Th4N2Bi2SO (C222)

Th4N2Bi2SO was modelled from Th2NBiO (I-4m2) by replacing 50% of the O by S in an ordered pattern.

VASP relaxed the cell in r2SCAN, with PBE PAW potentials (N, O, S, Bi_d, Th), a 520 eV cutoff, Gaussian smearing of 0.02 eV. That geometry also served for the hybrid HSE06 (VASP). A copy was also relaxed with PBEsol (VASP).

Computing times, on virtual CPUs of a shared Intel Xeon server
Method | k-points | One run
r2SCAN (VASP) | 5×5×5 | 3.4 min on 4 CPUs
PBEsol (VASP) | 5×5×5 | 6 min on 1 CPU
LAK (VASP) | 5×5×5 | 4 min on 4 CPUs
OFR2 (VASP) | 5×5×5 | 2.2 min on 16 CPUs
PBE0 (VASP) | 3×3×3 | 3.9 min on 16 CPUs
HSE06 (VASP) | 3×3×3 | 4 min on 16 CPUs
One run is the wall time to compute the 10-atom cell from scratch, at fixed geometry with those k-points, plus any analysis of its bands, orbitals and charges, which differs between methods.

Spin-orbit coupling is left out of the properties listed below, though the crystal holds Bi and Th. The formation energy's elemental references include the S8 molecule.

The crystal is orthorhombic (C222). Its primitive cell in POSCAR format:
Th4N2Bi2SO
1.0
4.2085 4.2085 0
4.2094 -4.2094 0
-2.1043 -2.1043 -6.6293
N S O Bi Th
2 1 1 2 4
Direct
0 0.75 0.5
0.5 0.25 0.5
0.5 0.75 0.5
0 0.25 0.5
0 0.9943 0
0.5 0.5057 0
0.1354 0.4823 0.3059
0.6705 0.0177 0.3059
0.3295 0.0177 0.6941
0.8646 0.4823 0.6941

Property | r2SCAN | HSE06 | PBEsol
Band gap (eV) | 0.51 | 0.62 | 0.14
Formation energy (eV/atom) | −1.915 | n/a | −1.726
Volume per atom (Å³) | 23.49 | n/a | 22.69
Bulk modulus (GPa) | 86 | n/a | 87
Harmonic-mean electron mass (m_e) | 0.323 | n/a | n/a

In r2SCAN the gap is direct in this ordered cell; the valence edge is mainly Bi p and Th f; the conduction edge is mainly Th d and Th f. PBE0 typically makes a semiconductor's gap 0.5 eV too wide. The hybrid PBE0 in the program VASP disagrees on the band gap, giving 1.23 eV.

At 0 K, PBEsol finds no imaginary vibration at the zone centre. Its r2SCAN energy of mixing from Th2NBiO and Th2NBiS in the I-4m2 structure is −23 meV/atom.